Relaxed structures: Sc4Pd2AgGa

One point defect at a time was put into Sc4Pd2AgGa: Ag-on-Sc antisite (14-fold site); Sc-on-Pd antisite; Ag vacancy. The perfect cell has 32 atoms. Its lattice was held, and the atoms relaxed.

Sc4Pd2AgGa (R-3m), relaxed in r2SCAN (VASP):
{"group": "R-3m", "cell": {"a": 4.719, "c": 23.243}, "sites": [["Ag", "3a", 0, 0, 0], ["Ga", "3b", 0, 0, 0.5], ["Pd", "6c", 0, 0, 0.2477], ["Sc", "6c", 0, 0, 0.1252], ["Sc", "6c", 0, 0, 0.3759]]}

Sc4Pd2AgGa (R-3m), relaxed in PBEsol (VASP):
{"group": "R-3m", "cell": {"a": 4.676, "c": 23.016}, "sites": [["Ag", "3a", 0, 0, 0], ["Ga", "3b", 0, 0, 0.5], ["Pd", "6c", 0, 0, 0.2473], ["Sc", "6c", 0, 0, 0.125], ["Sc", "6c", 0, 0, 0.3757]]}

A neutral Ag-on-Sc antisite (14-fold site) in Sc4Pd2AgGa (R-3m), 32-atom cell, relaxed in r2SCAN (VASP):
{"group": "R3m", "cell": {"a": 9.439, "c": 23.243}, "sites": [["Ag", "3a", 0, 0, 0.3745], ["Ag", "3a", 0, 0, 0.9969], ["Ag", "9b", 0.1695, 0.339, 0.3336], ["Ga", "3a", 0, 0, 0.495], ["Ga", "9b", 0.1672, 0.3344, 0.8347], ["Pd", "3a", 0, 0, 0.2401], ["Pd", "3a", 0, 0, 0.7521], ["Pd", "9b", 0.0128, 0.5064, 0.7534], ["Pd", "9b", 0.172, 0.3439, 0.5835], ["Sc", "3a", 0, 0, 0.1237], ["Sc", "3a", 0, 0, 0.6227], ["Sc", "3a", 0, 0, 0.8741], ["Sc", "9b", 0.004, 0.502, 0.1243], ["Sc", "9b", 0.1674, 0.3347, 0.7096], ["Sc", "9b", 0.1683, 0.3366, 0.2079], ["Sc", "9b", 0.1723, 0.3446, 0.9599]]}

A neutral Ag-on-Sc antisite (14-fold site) in Sc4Pd2AgGa (R-3m), 32-atom cell, relaxed in PBEsol (VASP):
{"group": "R3m", "cell": {"a": 9.352, "c": 23.016}, "sites": [["Ag", "3a", 0, 0, 0.4963], ["Ag", "3a", 0, 0, 0.8741], ["Ag", "9b", 0.17, 0.34, 0.8337], ["Ga", "3a", 0, 0, 0.9943], ["Ga", "9b", 0.1676, 0.3352, 0.3349], ["Pd", "3a", 0, 0, 0.2518], ["Pd", "3a", 0, 0, 0.74], ["Pd", "9b", 0.011, 0.5055, 0.2537], ["Pd", "9b", 0.1723, 0.3446, 0.0834], ["Sc", "3a", 0, 0, 0.1224], ["Sc", "3a", 0, 0, 0.3739], ["Sc", "3a", 0, 0, 0.6235], ["Sc", "9b", 0.0036, 0.5018, 0.6242], ["Sc", "9b", 0.1676, 0.3352, 0.2095], ["Sc", "9b", 0.1684, 0.3369, 0.7081], ["Sc", "9b", 0.1728, 0.3456, 0.4603]]}

A neutral Sc-on-Pd antisite in Sc4Pd2AgGa (R-3m), 32-atom cell, relaxed in r2SCAN (VASP):
{"group": "R3m", "cell": {"a": 9.439, "c": 23.243}, "sites": [["Ag", "3a", 0, 0, 0.993], ["Ag", "9b", 0.0067, 0.5034, 0.9972], ["Ga", "3a", 0, 0, 0.4943], ["Ga", "9b", 0.1775, 0.3549, 0.8386], ["Pd", "3a", 0, 0, 0.7366], ["Pd", "9b", 0.1714, 0.3428, 0.0897], ["Pd", "9b", 0.1721, 0.3443, 0.5845], ["Sc", "3a", 0, 0, 0.1155], ["Sc", "3a", 0, 0, 0.2442], ["Sc", "3a", 0, 0, 0.3778], ["Sc", "3a", 0, 0, 0.6227], ["Sc", "3a", 0, 0, 0.8693], ["Sc", "9b", 0.0034, 0.5017, 0.3779], ["Sc", "9b", 0.0102, 0.5051, 0.628], ["Sc", "9b", 0.1723, 0.3446, 0.4586], ["Sc", "9b", 0.1771, 0.3543, 0.2077]]}

A neutral Sc-on-Pd antisite in Sc4Pd2AgGa (R-3m), 32-atom cell, relaxed in PBEsol (VASP):
{"group": "R3m", "cell": {"a": 9.352, "c": 23.016}, "sites": [["Ag", "3a", 0, 0, 0.9927], ["Ag", "9b", 0.0045, 0.5023, 0.9978], ["Ga", "3a", 0, 0, 0.4942], ["Ga", "9b", 0.1768, 0.3537, 0.8382], ["Pd", "3a", 0, 0, 0.7369], ["Pd", "9b", 0.172, 0.3439, 0.0899], ["Pd", "9b", 0.1725, 0.3451, 0.5843], ["Sc", "3a", 0, 0, 0.1161], ["Sc", "3a", 0, 0, 0.2442], ["Sc", "3a", 0, 0, 0.3773], ["Sc", "3a", 0, 0, 0.6225], ["Sc", "3a", 0, 0, 0.8692], ["Sc", "9b", 0.0021, 0.5011, 0.3776], ["Sc", "9b", 0.0086, 0.5043, 0.6279], ["Sc", "9b", 0.1722, 0.3445, 0.4585], ["Sc", "9b", 0.1764, 0.3529, 0.2081]]}

A neutral Ag vacancy in Sc4Pd2AgGa (R-3m), 32-atom cell, relaxed in r2SCAN (VASP):
{"group": "R-3m", "cell": {"a": 9.439, "c": 23.243}, "sites": [["Ag", "9e", 0, 0.5, 0], ["Ga", "3b", 0, 0, 0.5], ["Ga", "9d", 0, 0.5, 0.5], ["Pd", "6c", 0, 0, 0.2479], ["Pd", "18h", 0.0036, 0.5018, 0.2474], ["Sc", "6c", 0, 0, 0.1223], ["Sc", "6c", 0, 0, 0.3746], ["Sc", "18h", 0.0021, 0.5011, 0.8753], ["Sc", "18h", 0.0101, 0.505, 0.6251]]}

A neutral Ag vacancy in Sc4Pd2AgGa (R-3m), 32-atom cell, relaxed in PBEsol (VASP):
{"group": "R-3m", "cell": {"a": 9.352, "c": 23.016}, "sites": [["Ag", "9e", 0, 0.5, 0], ["Ga", "3b", 0, 0, 0.5], ["Ga", "9d", 0, 0.5, 0.5], ["Pd", "6c", 0, 0, 0.2474], ["Pd", "18h", 0.0047, 0.5024, 0.2468], ["Sc", "6c", 0, 0, 0.1218], ["Sc", "6c", 0, 0, 0.3744], ["Sc", "18h", 0.0022, 0.5011, 0.8754], ["Sc", "18h", 0.0105, 0.5052, 0.6253]]}
